Relaxed structures from a DFT study of interstitial Cu in YOF (R-3m)

They can include metastable forms and reference structures, such as a clean host or a free molecule. Learned potentials proposed many of the starting structures, and made any amorphous part.

A periodic cell (CuF44O44Y44, charge +3), relaxed in r2SCAN:
133
Lattice="-1.8981 -1.0959 12.5995 -11.3886 2.1917 -6.2998 3.7962 -10.9587 -6.2998" pbc="T T T"
O -7.574 -8.76 -10.289
O -5.705 -7.648 -8.607
O -7.609 -4.389 -8.614
Y -3.835 -8.706 -8.059
Y -5.71 -5.471 -8.067
Y -7.582 -8.754 -8.034
F -1.812 -9.859 -7.056
F -3.819 -6.559 -6.99
F -9.483 -3.31 -6.978
F -7.538 -6.54 -6.936
F -7.666 -2.176 -5.653
F -3.748 -8.762 -5.642
F 0.026 -8.783 -5.613
F -7.609 -8.742 -5.588
F -9.462 -5.466 -5.567
F -9.496 1.12 -5.624
F -1.984 -5.481 -5.544
F -5.589 -5.402 -5.518
Y -5.833 -3.211 -4.747
Y -5.668 -9.871 -4.592
Y -1.867 -9.876 -4.554
Y -3.785 -6.669 -4.601
Y -7.577 -6.552 -4.556
Y -7.664 0.052 -4.597
Y 1.915 -9.87 -4.536
Y 0.041 -6.635 -4.544
Y -9.53 -3.278 -4.547
O -5.79 -1.026 -4.085
O -5.677 -7.674 -4.037
O -1.89 -7.692 -4.014
O 1.911 -7.692 -3.996
O -9.505 -1.098 -3.995
O -7.556 -4.322 -3.937
O -3.755 -3.933 -3.941
Cu -3.797 -2.189 -3.152
O -3.77 -6.509 -2.367
O -5.327 -3.02 -2.368
O -3.837 -0.444 -2.36
O -1.876 -9.854 -2.311
O 1.914 -9.858 -2.274
O -5.686 -9.841 -2.314
O -7.601 -6.581 -2.298
O 0.016 -6.62 -2.275
O -9.53 -3.292 -2.265
O -11.401 0.007 -2.277
O -7.68 0.064 -2.284
O -1.798 -3.355 -2.218
Y -5.692 -7.668 -1.76
Y -9.504 -7.693 -1.746
Y -1.873 -7.7 -1.734
Y 1.919 -7.682 -1.711
Y -7.686 -4.436 -1.701
Y 0.074 -4.435 -1.706
Y -9.545 -1.085 -1.73
Y -5.888 -0.976 -1.653
Y -3.668 -4.469 -1.555
Y -1.758 -1.171 -1.557
F -5.697 -5.347 -0.79
F -7.541 -2.268 -0.774
F -7.619 -8.779 -0.736
F -3.794 -8.701 -0.735
F -9.471 -5.503 -0.715
F -9.515 1.13 -0.665
F 0.012 -8.829 -0.622
F -1.864 -5.564 -0.634
F 0.076 -2.205 -0.649
F -3.625 -2.292 -0.514
F -9.543 -7.705 0.634
F -5.704 -7.608 0.62
F -9.435 -1.12 0.645
F -5.701 -1.081 0.649
F -1.9 -7.734 0.731
F -3.785 -4.475 0.73
F -7.601 -4.393 0.671
F -0.002 -4.4 0.702
F -1.817 -1.066 0.732
F 0.006 -11.09 0.786
Y -7.612 -8.754 1.708
Y -3.82 -8.736 1.73
Y -9.499 -5.491 1.73
Y -5.711 -5.477 1.736
Y -11.332 -2.202 1.727
Y -7.581 -2.199 1.736
Y -0.001 -8.768 1.757
Y -1.894 -5.5 1.773
Y -3.784 -2.2 1.764
Y 0.006 -2.191 1.764
O 1.91 -9.855 2.295
O -5.709 -9.817 2.272
O -7.606 -6.578 2.271
O -3.816 -6.582 2.307
O -0.007 -6.596 2.312
O -9.476 -3.294 2.274
O -5.687 -3.28 2.258
O -1.896 -3.296 2.306
O -11.347 0.005 2.262
O -7.577 0.006 2.268
O -3.777 -0.017 2.3
O -1.921 -9.926 2.362
O -0.015 -8.763 4.034
O -3.802 -8.746 4.01
O -5.711 -5.462 3.997
O -1.911 -5.484 4.029
O -11.372 -2.188 3.992
O -7.592 -2.183 3.99
O -3.801 -2.198 4.039
Y -9.494 -3.287 4.532
Y -5.705 -3.278 4.532
Y -11.347 -0.009 4.544
Y -7.595 0.022 4.523
Y -1.907 -9.77 4.597
Y -3.825 -6.561 4.551
Y -0.024 -6.566 4.589
Y -1.908 -3.28 4.561
Y -3.778 -0.001 4.561
F -0.101 -11.035 5.516
F -1.945 -7.676 5.64
F -7.673 -4.412 5.565
F -3.787 -4.398 5.648
F -9.486 -1.079 5.594
F -1.886 -1.085 5.624
F -5.703 -1.002 5.567
F -0.053 -4.358 5.652
F -5.864 -3.186 6.809
F -7.626 0.086 6.93
F 0.027 -6.609 6.961
F -1.948 -3.208 7.071
Y -5.819 -1.007 7.849
Y -3.601 -4.5 7.951
Y -1.802 -1.041 7.997
O -1.809 -5.542 8.58
O -4.163 -2.456 8.665
O -1.932 -1.156 10.233

A periodic cell (CuF44O44Y44, charge -1), relaxed in r2SCAN:
133
Lattice="-1.8981 -1.0959 12.5995 -11.3886 2.1917 -6.2998 3.7962 -10.9587 -6.2998" pbc="T T T"
O -7.59 -8.76 -10.299
O -5.701 -7.665 -8.582
O -7.595 -4.385 -8.59
Y -7.593 -8.764 -8.033
Y -3.801 -8.765 -8.031
Y -5.696 -5.476 -8.024
F -1.92 -9.844 -6.969
F -7.604 -6.575 -6.991
F -3.8 -6.577 -6.985
F -9.484 -3.302 -6.984
F -7.579 -8.755 -5.624
F -3.808 -8.786 -5.616
F 0.006 -8.764 -5.608
F -9.499 -5.481 -5.623
F -5.72 -5.494 -5.627
F -1.874 -5.501 -5.63
F -7.623 -2.199 -5.628
F -9.504 1.119 -5.612
Y -5.693 -9.865 -4.557
Y -1.897 -9.868 -4.565
Y 1.901 -9.86 -4.561
Y -7.593 -6.566 -4.563
Y -3.799 -6.618 -4.573
Y 0.003 -6.576 -4.563
Y -9.491 -3.289 -4.565
Y -5.688 -3.276 -4.552
Y -7.635 0.026 -4.572
O -3.791 -4.522 -4.057
O -5.824 -1.018 -4.061
O -5.709 -7.684 -4.001
O -1.886 -7.685 -4.009
O 1.904 -7.672 -4.008
O -7.617 -4.393 -4.012
O -9.514 -1.098 -4.005
Cu -3.744 -2.206 -3.095
O -5.69 -9.865 -2.282
O -1.897 -9.867 -2.291
O 1.896 -9.862 -2.288
O -7.59 -6.586 -2.287
O -3.797 -6.614 -2.28
O 0.003 -6.591 -2.294
O -9.507 -3.281 -2.292
O -11.396 0.006 -2.286
O -7.627 0.019 -2.277
O -5.807 -3.358 -2.222
O -1.796 -3.342 -2.231
O -3.783 0.13 -2.223
Y -9.482 -7.664 -1.732
Y -5.695 -7.678 -1.728
Y -1.898 -7.679 -1.734
Y 1.897 -7.675 -1.735
Y -7.629 -4.401 -1.722
Y -3.803 -4.419 -1.718
Y 0.029 -4.401 -1.726
Y -9.496 -1.091 -1.732
Y -5.705 -1.09 -1.733
Y -1.861 -1.068 -1.714
F -7.582 -8.759 -0.669
F -3.794 -8.767 -0.68
F -0.001 -8.763 -0.691
F -9.504 -5.485 -0.669
F -5.699 -5.515 -0.662
F -1.895 -5.511 -0.673
F -7.625 -2.178 -0.667
F 0.03 -2.178 -0.667
F -9.505 1.099 -0.677
F -3.8 -2.188 -0.555
F 0.003 -10.931 0.672
F -9.476 -7.664 0.701
F -5.692 -7.674 0.698
F -1.899 -7.673 0.685
F -7.597 -4.387 0.695
F -3.794 -4.409 0.702
F -0.002 -4.384 0.686
F -9.497 -1.091 0.692
F -5.717 -1.081 0.703
F -1.876 -1.08 0.705
Y -7.592 -8.756 1.745
Y -3.794 -8.765 1.74
Y -0.003 -8.766 1.734
Y -9.489 -5.477 1.743
Y -5.692 -5.482 1.737
Y -1.897 -5.483 1.732
Y -11.385 -2.193 1.739
Y -7.595 -2.188 1.733
Y -3.796 -2.191 1.745
Y -0.004 -2.189 1.739
O -5.701 -9.841 2.301
O -1.899 -9.836 2.289
O 1.9 -9.845 2.292
O -7.591 -6.57 2.3
O -3.794 -6.573 2.296
O -0.003 -6.573 2.287
O -9.486 -3.289 2.293
O -5.696 -3.288 2.282
O -1.898 -3.288 2.294
O -11.372 -0.004 2.297
O -7.596 0 2.3
O -3.794 0.002 2.296
O -3.807 -8.754 4.015
O 0.015 -8.754 4.007
O -5.694 -5.48 4.011
O -1.893 -5.478 4.004
O -11.373 -2.187 4.012
O -7.594 -2.19 4.009
O -3.794 -2.19 4.021
Y -1.896 -9.821 4.577
Y -3.795 -6.573 4.567
Y 0 -6.571 4.561
Y -9.487 -3.287 4.572
Y -5.696 -3.286 4.557
Y -1.896 -3.289 4.57
Y -11.381 0.004 4.569
Y -7.59 0.002 4.575
Y -3.799 0.002 4.573
F 0.037 -10.932 5.639
F -1.884 -7.652 5.62
F -7.61 -4.391 5.605
F -3.772 -4.398 5.599
F 0.005 -4.387 5.613
F -9.493 -1.091 5.615
F -5.697 -1.073 5.606
F -1.893 -1.09 5.611
F -5.683 -3.288 6.853
F 0.011 -6.575 6.985
F -1.867 -3.297 6.969
F -7.6 0.032 6.976
Y -3.784 -4.391 8.021
Y -5.7 -1.099 8.043
Y -1.861 -1.071 8.025
O -3.673 -2.127 8.546
O -1.872 -5.494 8.585
O -1.86 -1.072 10.322

A periodic cell (CuF44O44Y44, atomic moments summing to 0.9 μB), relaxed in r2SCAN:
133
Lattice="-1.8981 -1.0959 12.5995 -11.3886 2.1917 -6.2998 3.7962 -10.9587 -6.2998" pbc="T T T"
O -7.595 -8.769 -10.312
O -5.701 -7.675 -8.598
O -7.597 -4.391 -8.6
Y -5.703 -5.482 -8.05
Y -7.594 -8.772 -8.037
Y -3.806 -8.775 -8.039
F -1.906 -9.863 -6.979
F -7.606 -6.584 -6.997
F -3.821 -6.586 -7.004
F -9.497 -3.295 -6.998
F -1.892 -5.492 -5.721
F -7.599 -8.77 -5.619
F -3.815 -8.776 -5.624
F 0.004 -8.776 -5.62
F -9.502 -5.486 -5.622
F -5.733 -5.495 -5.643
F -7.609 -2.19 -5.625
F -9.485 1.099 -5.611
Y -5.701 -9.87 -4.565
Y -1.902 -9.875 -4.566
Y 1.897 -9.873 -4.565
Y -7.613 -6.579 -4.572
Y -3.879 -6.593 -4.644
Y 0.062 -6.584 -4.634
Y -9.497 -3.289 -4.573
Y -5.723 -3.277 -4.575
Y -7.596 -0.002 -4.566
O -5.713 -7.674 -4.014
O -1.907 -7.702 -4.019
O 1.909 -7.675 -4.017
O -7.608 -4.391 -4.015
O -3.89 -4.375 -4.047
O -9.491 -1.097 -4.009
O -5.703 -1.093 -4.008
Cu -1.928 -5.776 -3.102
O -5.691 -9.864 -2.29
O -1.899 -9.915 -2.275
O 1.892 -9.872 -2.296
O -7.59 -6.58 -2.297
O -3.777 -6.622 -2.266
O -0.018 -6.626 -2.262
O -9.492 -3.289 -2.298
O -5.711 -3.276 -2.287
O -11.391 -0.002 -2.292
O -7.599 0.001 -2.291
O -3.808 0.002 -2.29
O -1.902 -3.196 -2.241
Y -9.485 -7.675 -1.732
Y -5.696 -7.674 -1.736
Y 1.898 -7.681 -1.741
Y -7.594 -4.384 -1.742
Y -3.808 -4.35 -1.721
Y 0.003 -4.359 -1.73
Y -9.493 -1.098 -1.739
Y -5.704 -1.093 -1.734
Y -1.899 -1.064 -1.728
Y -1.896 -7.837 -1.609
F -7.587 -8.766 -0.685
F -3.803 -8.807 -0.661
F 0.006 -8.813 -0.664
F -9.479 -5.486 -0.695
F -5.691 -5.481 -0.696
F -7.6 -2.193 -0.685
F -3.819 -2.178 -0.673
F 0.017 -2.179 -0.675
F -9.498 1.095 -0.688
F -1.905 -5.486 -0.593
F -0.002 -10.972 0.687
F -9.488 -7.675 0.684
F -5.692 -7.675 0.681
F -1.897 -7.71 0.708
F -7.585 -4.388 0.677
F -3.814 -4.372 0.693
F 0.012 -4.376 0.69
F -9.48 -1.09 0.68
F -5.705 -1.096 0.691
F -1.901 -1.096 0.69
Y -7.595 -8.771 1.731
Y -9.479 -5.481 1.725
Y -5.691 -5.481 1.728
Y -1.897 -5.476 1.738
Y -11.363 -2.178 1.726
Y -7.588 -2.199 1.732
Y -3.799 -2.199 1.734
Y -0.001 -2.195 1.734
Y -3.804 -8.78 1.753
Y 0.003 -8.783 1.753
O -5.699 -9.866 2.294
O -1.9 -9.871 2.296
O 1.896 -9.867 2.292
O -7.591 -6.578 2.282
O -3.795 -6.58 2.28
O 0 -6.582 2.286
O -9.479 -3.295 2.286
O -5.698 -3.291 2.295
O -1.899 -3.29 2.293
O -11.386 0.007 2.291
O -7.598 -0.006 2.296
O -3.8 -0.007 2.292
O -3.802 -8.773 4.014
O 0.006 -8.775 4.009
O -5.698 -5.486 4.002
O -1.895 -5.484 4.012
O -11.374 -2.18 4.014
O -7.597 -2.203 4.009
O -3.795 -2.203 4.007
Y -1.9 -9.871 4.562
Y -3.796 -6.573 4.551
Y 0.007 -6.578 4.554
Y -9.497 -3.296 4.559
Y -5.694 -3.299 4.572
Y -1.897 -3.297 4.572
Y -11.388 0.002 4.567
Y -7.61 -0.034 4.568
Y -3.783 -0.037 4.566
F 0.002 -10.948 5.621
F -1.875 -7.687 5.594
F -7.601 -4.391 5.607
F -3.8 -4.375 5.608
F 0.007 -4.386 5.61
F -9.49 -1.1 5.616
F -5.697 -1.113 5.617
F -1.897 -1.102 5.61
F 0.032 -6.588 6.958
F -5.7 -3.29 6.985
F -1.897 -3.282 6.981
F -7.594 -0.011 6.99
Y -5.693 -1.109 8.034
Y -1.906 -1.106 8.035
Y -3.796 -4.418 8.05
O -1.803 -5.46 8.551
O -3.797 -2.191 8.59
O -1.889 -1.09 10.308

A periodic cell (CuF44O44Y44, charge +2, atomic moments summing to 0.9 μB), relaxed in r2SCAN:
133
Lattice="-1.8981 -1.0959 12.5995 -11.3886 2.1917 -6.2998 3.7962 -10.9587 -6.2998" pbc="T T T"
O -7.599 -8.762 -10.31
O -5.685 -7.693 -8.6
O -7.593 -4.388 -8.215
Y -5.569 -5.556 -8.072
Y -7.597 -8.793 -8.037
Y -3.776 -8.784 -8.029
F -1.887 -9.865 -6.977
F -3.772 -6.59 -6.993
F -7.598 -6.609 -6.932
F -9.499 -3.275 -6.921
Cu -7.593 -4.383 -6.303
F -9.511 -5.491 -5.673
F -5.683 -5.496 -5.678
F -7.585 -2.155 -5.668
F -7.589 -8.799 -5.604
F -3.8 -8.768 -5.611
F 0.026 -8.746 -5.591
F -1.89 -5.481 -5.611
F -9.494 1.116 -5.617
Y -1.895 -9.861 -4.563
Y 1.891 -9.88 -4.578
Y -3.778 -6.589 -4.562
Y -0.013 -6.565 -4.573
Y -7.587 0.026 -4.562
Y -7.594 -6.721 -4.531
Y -9.615 -3.211 -4.528
Y -5.567 -3.209 -4.53
O -7.592 -4.379 -4.391
O -5.689 -7.685 -3.999
O -1.901 -7.666 -4.008
O 1.947 -7.642 -3.979
O -3.778 -4.385 -4.004
O -9.499 -1.074 -4
O -5.681 -1.076 -3.998
O -5.694 -9.852 -2.29
O -1.904 -9.855 -2.292
O 1.885 -9.883 -2.302
O -3.807 -6.574 -2.293
O -0.018 -6.573 -2.296
O -7.601 -6.509 -2.318
O -9.433 -3.322 -2.317
O -5.744 -3.317 -2.321
O -1.896 -3.293 -2.292
O -11.385 -0.001 -2.292
O -7.585 -0.006 -2.29
O -3.792 0.005 -2.286
Y 1.77 -7.751 -1.77
Y -9.511 -7.682 -1.734
Y -5.688 -7.672 -1.722
Y -1.92 -7.671 -1.73
Y -7.583 -4.378 -1.661
Y -3.783 -4.394 -1.726
Y -0.019 -4.37 -1.738
Y -9.484 -1.082 -1.723
Y -5.687 -1.079 -1.722
Y -1.902 -1.098 -1.737
F -0.025 -8.781 -0.695
F -7.598 -8.731 -0.706
F -3.812 -8.749 -0.677
F -5.695 -5.479 -0.679
F -1.906 -5.478 -0.688
F -7.59 -2.192 -0.679
F -3.822 -2.213 -0.708
F 0.003 -2.191 -0.689
F -9.487 1.076 -0.682
F -9.49 -5.477 -0.65
F 0.001 -10.956 0.688
F -9.494 -7.671 0.679
F -5.728 -7.655 0.706
F -1.898 -7.669 0.689
F -7.591 -4.385 0.652
F -3.805 -4.388 0.685
F -0.022 -4.37 0.692
F -9.485 -1.132 0.706
F -5.7 -1.102 0.685
F -1.909 -1.094 0.676
Y -7.598 -8.781 1.723
Y -3.798 -8.766 1.742
Y -0.018 -8.774 1.739
Y -9.5 -5.485 1.665
Y -5.679 -5.475 1.733
Y -1.923 -5.474 1.732
Y -11.395 -2.19 1.723
Y -7.571 -2.181 1.734
Y -3.797 -2.192 1.727
Y -0.02 -2.175 1.729
Y -9.48 1.071 1.741
O -5.698 -9.862 2.291
O -1.892 -9.854 2.299
O 1.889 -9.882 2.295
O -3.801 -6.574 2.291
O -0.017 -6.57 2.297
O -7.648 -6.542 2.317
O -9.482 -3.352 2.318
O -5.702 -3.295 2.288
O -1.904 -3.283 2.29
O -11.389 -0.01 2.291
O -7.588 -0.004 2.293
O -3.8 -0.005 2.286
O -3.79 -8.771 4.01
O 0.009 -8.759 4.012
O -5.677 -5.484 4.003
O -1.892 -5.481 4.009
O -11.394 -2.178 4
O -7.582 -2.174 4.005
O -3.802 -2.201 4.002
Y -9.488 -3.141 4.531
Y -1.896 -9.863 4.573
Y -3.77 -6.58 4.568
Y -0.014 -6.58 4.567
Y -5.676 -3.281 4.561
Y -1.896 -3.289 4.558
Y -11.399 0.025 4.56
Y -7.583 0.026 4.572
Y -3.814 -0.023 4.562
F 0.004 -10.953 5.614
F -1.888 -7.667 5.615
F -3.796 -4.386 5.611
F 0.034 -4.399 5.593
F -9.493 -1.063 5.604
F -5.695 -1.097 5.612
F -1.902 -1.101 5.609
F -7.574 -4.376 5.674
F 0.001 -6.575 6.979
F -5.671 -3.274 6.993
F -1.881 -3.304 6.976
F -7.589 0.006 6.991
Y -3.775 -4.384 8.029
Y -5.677 -1.073 8.037
Y -1.907 -1.122 8.028
O -1.888 -5.481 8.592
O -3.791 -2.199 8.591
O -1.903 -1.092 10.308

A periodic cell (CuF22O22Y22, charge +3), relaxed in r2SCAN:
67
Lattice="7.5924 -6.5752 0 -7.5924 -2.1917 6.2998 -1.8981 -7.6711 -6.2998" pbc="T T T"
F -0.013 -8.729 -5.64
F 2.032 -12.001 -5.528
Y 1.754 -9.859 -4.713
Y 3.785 -13.239 -4.586
Y -1.902 -9.884 -4.555
O 0.005 -10.951 -4.011
O -1.881 -7.671 -4.019
O 1.979 -7.724 -4.03
O 3.8 -10.468 -3.919
Cu 3.799 -8.767 -3.15
O 3.796 -7.066 -2.38
O -3.805 -6.493 -2.385
O 0.001 -13.135 -2.319
O -5.7 -9.856 -2.253
O -1.887 -9.86 -2.299
O 2.003 -9.783 -2.281
O 5.616 -9.808 -2.272
O 0.009 -6.557 -2.294
Y 0.007 -10.958 -1.756
Y -3.781 -10.931 -1.771
Y -5.723 -7.659 -1.765
Y -1.903 -7.664 -1.774
Y -0.003 -4.376 -1.732
Y 1.755 -7.652 -1.578
Y 5.844 -7.673 -1.591
Y 3.8 -11.045 -1.538
F -3.79 -8.634 -0.765
F -5.738 -12.091 -0.716
F -1.826 -12.062 -0.715
F 1.883 -12.047 -0.687
F -0.032 -8.789 -0.693
F -7.646 -8.705 -0.656
F -1.89 -5.485 -0.687
F 2.068 -5.507 -0.727
F 0.017 -2.228 -0.662
F 3.8 -8.864 -0.508
F -3.799 -10.868 0.505
F -2.064 -14.218 0.725
F 0.033 -10.934 0.689
F -5.701 -7.665 0.681
F -1.882 -7.676 0.684
F 1.829 -7.664 0.711
F 5.74 -7.635 0.712
F 0.055 -4.445 0.652
F -3.8 -4.518 0.763
Y -3.799 -8.681 1.535
Y -1.754 -12.071 1.573
Y -7.588 -8.773 1.727
Y 1.898 -5.495 1.746
Y -0.004 -8.766 1.752
Y 3.784 -8.794 1.768
Y -5.688 -5.488 1.771
Y -1.867 -5.492 1.762
O -1.89 -3.295 2.249
O -2.001 -9.94 2.277
O 1.89 -9.867 2.296
O -7.601 -6.592 2.29
O 0.002 -6.589 2.315
O 3.793 -6.604 2.27
O -3.786 -6.659 2.382
O -0.001 -8.773 4.007
O -5.708 -5.479 4.015
O -1.893 -5.451 4.025
Y 0.004 -6.559 4.55
Y -3.783 -6.489 4.582
Y -5.689 -3.267 4.552
F -2.025 -7.724 5.526

A periodic cell (CuF44O44Y44, charge -1), relaxed in r2SCAN:
133
Lattice="-1.8981 -1.0959 12.5995 -11.3886 2.1917 -6.2998 3.7962 -10.9587 -6.2998" pbc="T T T"
O -7.589 -8.777 -10.314
O -5.701 -7.681 -8.6
O -7.58 -4.392 -8.598
Y -7.594 -8.782 -8.039
Y -3.805 -8.775 -8.03
Y -5.695 -5.488 -8.043
F -1.908 -9.867 -6.978
F -7.597 -6.603 -6.996
F -3.825 -6.592 -7.004
F -9.481 -3.294 -6.988
F -1.896 -5.504 -5.755
F -7.605 -8.778 -5.626
F -3.824 -8.785 -5.629
F 0.012 -8.785 -5.622
F -9.5 -5.493 -5.622
F -5.747 -5.505 -5.65
F -7.617 -2.18 -5.623
F -9.474 1.098 -5.602
Y -5.697 -9.865 -4.562
Y -1.903 -9.893 -4.568
Y 1.899 -9.871 -4.565
Y -7.608 -6.584 -4.571
Y -3.859 -6.58 -4.607
Y 0.044 -6.572 -4.597
Y -9.506 -3.291 -4.578
Y -5.743 -3.265 -4.576
Y -7.596 0 -4.559
O -3.952 -4.343 -4.082
O -1.907 -7.772 -4.031
O -5.728 -7.686 -4.017
O 1.928 -7.688 -4.02
O -7.621 -4.393 -4.016
O -9.49 -1.099 -4.004
O -5.708 -1.084 -4.001
Cu -1.922 -5.753 -3.121
O -5.693 -9.878 -2.286
O -1.898 -9.928 -2.274
O 1.897 -9.887 -2.3
O -7.598 -6.58 -2.298
O -9.492 -3.291 -2.297
O -5.721 -3.276 -2.286
O -11.393 -0.01 -2.294
O -7.599 -0.001 -2.284
O -3.812 0.013 -2.281
O -3.854 -6.669 -2.237
O 0.062 -6.678 -2.233
O -1.899 -3.129 -2.205
Y -3.767 -4.379 -1.76
Y -0.037 -4.39 -1.77
Y -9.481 -7.672 -1.736
Y -5.715 -7.689 -1.729
Y 1.922 -7.694 -1.735
Y -7.585 -4.387 -1.741
Y -9.492 -1.102 -1.739
Y -5.696 -1.108 -1.73
Y -1.896 -1.044 -1.722
Y -1.893 -7.808 -1.644
F -7.595 -8.778 -0.675
F -3.797 -8.826 -0.651
F 0.006 -8.833 -0.659
F -9.471 -5.492 -0.696
F -5.705 -5.481 -0.685
F -7.605 -2.197 -0.681
F -3.827 -2.173 -0.662
F 0.032 -2.174 -0.663
F -9.504 1.091 -0.693
F -1.9 -5.497 -0.554
F -0.002 -10.98 0.688
F -9.476 -7.681 0.682
F -5.691 -7.684 0.687
F -1.893 -7.716 0.708
F -7.586 -4.388 0.683
F -3.812 -4.377 0.694
F 0.013 -4.378 0.692
F -9.467 -1.085 0.672
F -5.711 -1.11 0.692
F -1.897 -1.096 0.692
Y -7.592 -8.776 1.733
Y -3.796 -8.785 1.747
Y 0.004 -8.786 1.744
Y -9.479 -5.487 1.727
Y -5.688 -5.482 1.722
Y -1.894 -5.479 1.745
Y -11.34 -2.167 1.722
Y -7.585 -2.203 1.739
Y -3.797 -2.207 1.728
Y 0.002 -2.202 1.727
O -5.692 -9.867 2.299
O -1.896 -9.876 2.299
O 1.893 -9.875 2.287
O -7.583 -6.585 2.283
O -3.791 -6.585 2.275
O -0.002 -6.587 2.289
O -9.468 -3.299 2.288
O -5.696 -3.296 2.3
O -1.897 -3.294 2.295
O -11.381 0.013 2.291
O -7.602 -0.015 2.3
O -3.794 -0.018 2.289
O -3.8 -8.774 4.014
O 0.008 -8.777 4.006
O -5.695 -5.49 4.002
O -1.892 -5.488 4.021
O -11.363 -2.181 4.014
O -7.591 -2.208 4.016
O -3.796 -2.21 4.006
Y -3.796 -6.577 4.549
Y -1.901 -9.864 4.569
Y 0.011 -6.585 4.563
Y -9.503 -3.296 4.561
Y -5.691 -3.304 4.583
Y -1.902 -3.3 4.58
Y -11.391 -0.015 4.568
Y -7.605 -0.032 4.573
Y -3.786 -0.036 4.565
F 0.009 -10.934 5.625
F -1.869 -7.69 5.598
F -7.601 -4.393 5.61
F -3.799 -4.381 5.611
F 0.012 -4.387 5.607
F -9.482 -1.099 5.627
F -5.694 -1.115 5.62
F -1.9 -1.102 5.605
F 0.051 -6.6 6.951
F -5.703 -3.279 6.98
F -1.894 -3.273 6.971
F -7.59 -0.018 7
Y -5.685 -1.123 8.041
Y -1.909 -1.122 8.035
Y -3.796 -4.469 8.093
O -1.741 -5.432 8.514
O -3.797 -2.184 8.594
O -1.88 -1.084 10.31

A periodic cell (CuF22O22Y22, charge -1), relaxed in r2SCAN:
67
Lattice="7.5924 -6.5752 0 -7.5924 -2.1917 6.2998 -1.8981 -7.6711 -6.2998" pbc="T T T"
F 0.005 -8.575 -5.585
Y -1.898 -9.862 -4.561
Y 1.901 -9.868 -4.559
Y 3.805 -13.173 -4.546
O 3.805 -10.959 -3.998
O -1.898 -7.678 -3.991
O 1.908 -7.676 -4.002
O -0.001 -10.952 -3.848
O -0.015 -13.156 -2.271
O -5.703 -9.853 -2.298
O 1.919 -9.877 -2.271
O 5.686 -9.864 -2.301
O -1.9 -9.845 -2.263
O -3.809 -6.589 -2.293
O -0.009 -6.574 -2.3
Y 1.901 -7.696 -1.754
Y 5.679 -7.651 -1.76
Y -0.003 -10.96 -1.685
Y 3.808 -10.964 -1.742
Y -3.782 -10.945 -1.75
Y -5.717 -7.679 -1.741
Y -1.899 -7.666 -1.732
Y 0.005 -4.373 -1.737
F -1.908 -12.061 -0.676
F 1.898 -12.064 -0.704
F -5.533 -11.956 -0.717
F -3.81 -8.766 -0.678
F 0.014 -8.762 -0.682
F 3.805 -8.755 -0.687
F -7.607 -8.74 -0.716
F 1.899 -5.678 -0.721
F -1.936 -5.504 -0.728
F -0.175 -2.083 -0.713
Cu 1.899 -3.302 0.029
F -1.913 -14.259 0.689
F -0.005 -10.955 0.694
F -3.763 -10.944 0.718
F -5.713 -7.683 0.675
F -1.887 -7.677 0.674
F 1.901 -7.699 0.716
F 5.656 -7.647 0.732
F -0.187 -4.48 0.709
F 3.972 -4.482 0.704
F -3.789 -4.382 0.67
Y -1.906 -12.054 1.742
Y -3.796 -8.774 1.727
Y 0.018 -8.766 1.738
Y 3.79 -8.761 1.742
Y -5.698 -5.481 1.674
Y 1.889 -5.484 1.743
Y -7.598 -8.745 1.752
Y -1.921 -5.497 1.75
O -1.89 -9.855 2.286
O 1.906 -9.861 2.266
O -7.614 -6.565 2.267
O -3.801 -6.599 2.257
O 0 -6.588 2.298
O 3.772 -6.578 2.309
O -1.907 -3.281 2.305
O -5.693 -5.486 3.832
O -3.799 -8.762 3.985
O 0.019 -8.768 3.984
O -1.901 -5.493 3.998
Y -3.813 -6.577 4.556
Y -0.003 -6.589 4.559
Y -5.692 -3.303 4.562
F -1.86 -7.706 5.571

A periodic cell (CuF22O22Y22, charge -1), relaxed in r2SCAN:
67
Lattice="7.5924 -6.5752 0 -7.5924 -2.1917 6.2998 -1.8981 -7.6711 -6.2998" pbc="T T T"
F 0.029 -8.759 -5.58
Y 3.81 -13.132 -4.597
Y 1.932 -9.854 -4.508
Y -1.884 -9.84 -4.527
O 0.023 -10.927 -3.961
O 3.818 -10.941 -3.997
O -1.879 -7.668 -4.007
O 1.908 -7.679 -3.949
O -3.783 -6.564 -2.463
O 0.005 -13.136 -2.263
O 1.939 -9.86 -2.256
O -5.69 -9.828 -2.258
O -1.898 -9.833 -2.274
O 0.013 -6.565 -2.262
O 5.695 -9.851 -2.246
Y -3.783 -10.956 -1.711
Y 3.81 -10.994 -1.671
Y -0.007 -10.918 -1.712
Y 1.91 -7.673 -1.69
Y 5.681 -7.667 -1.692
Y -5.649 -7.621 -1.684
Y -1.92 -7.633 -1.694
Y 0.034 -4.35 -1.71
F 1.712 -11.957 -0.661
F -3.797 -8.932 -0.675
F -7.616 -8.768 -0.674
F 0.042 -8.777 -0.696
F 3.806 -8.668 -0.675
F -1.692 -5.366 -0.656
F -5.665 -12.024 -0.645
F -1.877 -12.015 -0.643
F 1.903 -5.468 -0.634
F 0.002 -2.168 -0.64
Cu -3.759 -6.577 0.19
F -1.875 -14.223 0.708
F -1.72 -7.771 0.748
F 1.885 -7.672 0.735
F 5.705 -7.662 0.724
F 3.802 -4.354 0.723
F -3.837 -4.125 0.698
F -3.78 -10.967 0.761
F -0.029 -10.905 0.78
F -5.84 -7.76 0.753
F 0.061 -4.335 0.772
Y -1.895 -12.038 1.791
Y -7.597 -8.768 1.793
Y -3.795 -8.788 1.803
Y 0.021 -8.769 1.804
Y 3.8 -8.717 1.791
Y -1.844 -5.45 1.788
Y 1.911 -5.456 1.785
Y -5.703 -5.436 1.779
O 0.025 -6.555 2.342
O -7.584 -6.548 2.344
O 3.787 -6.541 2.298
O -1.886 -3.274 2.333
O -1.909 -9.858 2.367
O 1.908 -9.843 2.365
O -3.783 -6.538 2.461
O -0.001 -8.755 4.053
O -3.801 -8.74 4.057
O -1.859 -5.469 4.067
O -5.678 -5.44 4.075
Y -3.785 -6.552 4.636
Y 0.03 -6.558 4.604
Y -5.678 -3.255 4.617
F -1.89 -7.659 5.629
